Relaxed structures: NbV5

In NbV5, a fraction x of the Nb atoms was replaced by Ta. Every composition used one cell of 12 atoms with 2 of these sites, and the atoms and the lattice relaxed.

NbV5 (P2/m), relaxed in PBEsol (VASP):
{"group": "P2/m", "cell": {"a": 4.261, "b": 3.009, "c": 6.774, "beta": 108.27}, "sites": [["Nb", "1a", 0, 0, 0], ["V", "1e", 0.5, 0.5, 0], ["V", "2m", 0.3287, 0, 0.6568], ["V", "2n", 0.1738, 0.5, 0.3477]]}

NbV5 (P2/m), relaxed in PBEsol+SOC (our DFT code):
{"group": "P2/m", "cell": {"a": 4.26, "b": 3.009, "c": 6.772, "beta": 108.26}, "sites": [["Nb", "1a", 0, 0, 0], ["V", "1e", 0.5, 0.5, 0], ["V", "2m", 0.3283, 0, 0.6563], ["V", "2n", 0.174, 0.5, 0.348]]}

TaNbV10 (C2/m), relaxed in PBEsol+SOC (our DFT code):
{"group": "C2/m", "cell": {"a": 8.559, "b": 6.027, "c": 6.747, "beta": 108.4}, "sites": [["Nb", "2b", 0, 0.5, 0], ["Ta", "2a", 0, 0, 0], ["V", "4e", 0.25, 0.25, 0], ["V", "4i", 0.1635, 0, 0.6592], ["V", "4i", 0.1661, 0.5, 0.6585], ["V", "8j", 0.0875, 0.2506, 0.3498]]}

TaNbV10 (C2/m), relaxed in r2SCAN (our DFT code):
{"group": "C2/m", "cell": {"a": 8.641, "b": 6.071, "c": 6.803, "beta": 108.38}, "sites": [["Nb", "2b", 0, 0.5, 0], ["Ta", "2a", 0, 0, 0], ["V", "4e", 0.25, 0.25, 0], ["V", "4i", 0.1634, 0, 0.659], ["V", "4i", 0.1665, 0.5, 0.6586], ["V", "8j", 0.0879, 0.2505, 0.3516]]}

TaNbV10 (C2/m), relaxed in HSE06 (our DFT code):
{"group": "C2/m", "cell": {"a": 8.643, "b": 6.009, "c": 6.794, "beta": 108.32}, "sites": [["Nb", "2b", 0, 0.5, 0], ["Ta", "2a", 0, 0, 0], ["V", "4e", 0.25, 0.25, 0], ["V", "4i", 0.1631, 0, 0.6569], ["V", "4i", 0.1662, 0.5, 0.6572], ["V", "8j", 0.0894, 0.2498, 0.3582]]}

TaV5 (P2/m), relaxed in PBEsol (VASP):
{"group": "P2/m", "cell": {"a": 4.302, "b": 3.014, "c": 6.729, "beta": 108.48}, "sites": [["Ta", "1a", 0, 0, 0], ["V", "1e", 0.5, 0.5, 0], ["V", "2m", 0.331, 0, 0.6614], ["V", "2n", 0.1759, 0.5, 0.352]]}

TaV5 (P2/m), relaxed in PBEsol+SOC (our DFT code):
{"group": "P2/m", "cell": {"a": 4.304, "b": 3.017, "c": 6.718, "beta": 108.58}, "sites": [["Ta", "1a", 0, 0, 0], ["V", "1e", 0.5, 0.5, 0], ["V", "2m", 0.331, 0, 0.6616], ["V", "2n", 0.176, 0.5, 0.352]]}

TaV5 (P2/m), relaxed in r2SCAN (our DFT code):
{"group": "P2/m", "cell": {"a": 4.357, "b": 3.039, "c": 6.757, "beta": 108.69}, "sites": [["Ta", "1a", 0, 0, 0], ["V", "1e", 0.5, 0.5, 0], ["V", "2m", 0.3315, 0, 0.6625], ["V", "2n", 0.1772, 0.5, 0.3543]]}

TaV5 (P2/m), relaxed in HSE06 (our DFT code) (doubtful: it relaxed to a cell whose proportions differ from the given one's by over 8%):
{"group": "P2/m", "cell": {"a": 4.496, "b": 3.081, "c": 6.442, "beta": 109.92}, "sites": [["Ta", "1a", 0, 0, 0], ["V", "1e", 0.5, 0.5, 0], ["V", "2m", 0.336, 0, 0.6663], ["V", "2n", 0.1771, 0.5, 0.3592]]}
